Crystal record: In5P3Bi2 (I-4m2)

In5P3Bi2 was derived from In5P3Sb2 (I-4m2; itself made from InP by substitution) by replacing Sb by Bi.

Structure relaxed by PBEsol in a DFT program. Relaxed separately: the machine-learned potential SevenNet-0.

Computing times, on virtual CPUs of a shared Intel Xeon (Granite Rapids) server
Method | k-points | One run
PBEsol | 7×7×7 | 3.7 min on 1 CPU
r2SCAN | 7×7×7 | 1.9 min on 2 CPUs
HSE06 | 4×4×4 | 6.9 min on 2 CPUs
SevenNet-0 | n/a | under 1 s on 1 CPU
One run is the wall time to compute the 10-atom cell from scratch, at fixed geometry with those k-points, plus any analysis of its bands, orbitals and charges, which differs between methods.

The density of states is a broadened average over interpolated bands, and can be 20% or more from the value at the Fermi level itself. The orbitals' densities at the program's own Fermi level add up to more than the PBEsol density of states. Two such values in three are over 10% too low, and some by half. The formation energy's elemental references include orthorhombic P.

Formation energy (eV/atom): PBEsol gives −0.032, SevenNet-0 gives −0.064
Volume per atom (Å³): PBEsol gives 29.90, SevenNet-0 gives 31.55
Bulk modulus (GPa): PBEsol gives 51, SevenNet-0 gives 41
Density of states at E_F (states/eV per atom): PBEsol gives 0.04
Shear modulus (GPa): PBEsol gives 21, SevenNet-0 gives 12
Debye temperature from elasticity (K): PBEsol gives 199, SevenNet-0 gives 152
Highest phonon at Γ (cm⁻¹): PBEsol gives 288, SevenNet-0 gives 287

It has no band gap in PBEsol.

At 0 K, PBEsol finds no imaginary vibration at the zone centre.

The crystal is tetragonal (I-4m2). Its primitive cell in fractional coordinates:
a, b, c = 4.377, 4.377, 15.914 Å; α, β, γ = 97.9°, 82.1°, 90°
P 0.75 0.75 0.5
P 0.5444 0.9556 0.9112
P 0.9556 0.5444 0.0888
In 0 0 0
In 0.4109 0.5891 0.1781
In 0.7949 0.2051 0.4101
In 0.2051 0.7949 0.5899
In 0.5891 0.4109 0.8219
Bi 0.3529 0.1471 0.2942
Bi 0.1471 0.3529 0.7058